Relaxed structures: NbW2Si6

Films of NbW2Si6 with (001) faces were cut to different thicknesses. Each has the bulk's composition, and bare surfaces. Indices refer to the conventional cell of the ordered crystal (Fmmm). On the tetragonal axes of the simpler crystal in which Nb and W aren't told apart, (001) is of the type {110}. The in-plane lattice was held at the bulk's, and all atoms relaxed.

The (001) surface of NbW2Si6 (Fmmm), 6.8 Å film, relaxed in PBEsol (GPAW):
9
Lattice="4.575 0 0 -2.2706 3.9523 0 0 0 17.5839" pbc="T T F"
Si 2.318 1.332 6.436
Si -0.013 2.621 6.436
W 0 0 6.664
Si 1.141 0.655 8.792
Nb -1.135 1.976 8.792
Si 1.164 3.297 8.792
W 0 0 10.92
Si 2.318 1.332 11.148
Si -0.013 2.621 11.148

The (001) surface of NbW2Si6 (Fmmm), 13.7 Å film, relaxed in PBEsol (GPAW):
18
Lattice="4.575 0 0 -2.2706 3.9523 0 0 0 24.4225" pbc="T T F"
Si 2.322 1.334 6.449
Si -0.017 2.618 6.449
W 0 0 6.656
Si 1.151 0.661 8.782
Nb -1.135 1.976 8.789
Si 1.154 3.291 8.782
W 0 0 11.086
Si 2.289 1.315 11.076
Si 0.016 2.637 11.076
Si 1.151 0.661 13.346
W -1.135 1.976 13.337
Si 1.154 3.291 13.346
Nb 0 0 15.633
Si 2.289 1.315 15.64
Si 0.015 2.637 15.64
W -1.135 1.976 17.766
Si 1.118 0.642 17.973
Si 1.186 3.31 17.973

The (001) surface of NbW2Si6 (Fmmm), 20.5 Å film, relaxed in PBEsol (GPAW):
27
Lattice="4.575 0 0 -2.2706 3.9523 0 0 0 31.2611" pbc="T T F"
Si 2.324 1.335 6.443
Si -0.02 2.617 6.443
W 0 0 6.649
Si 1.147 0.659 8.782
Nb -1.135 1.976 8.789
Si 1.158 3.294 8.782
W 0 0 11.075
Si 2.294 1.318 11.08
Si 0.01 2.634 11.08
Si 1.143 0.656 13.348
W -1.135 1.976 13.327
Si 1.162 3.296 13.348
Nb 0 0 15.631
Si 2.297 1.32 15.631
Si 0.007 2.632 15.631
Si 1.143 0.656 17.913
W -1.135 1.976 17.934
Si 1.162 3.296 17.913
W 0 0 20.187
Si 2.294 1.318 20.182
Si 0.01 2.634 20.182
Si 1.147 0.659 22.479
Nb -1.135 1.976 22.472
Si 1.158 3.294 22.479
W 0 0 24.612
Si 2.324 1.335 24.818
Si -0.02 2.617 24.818
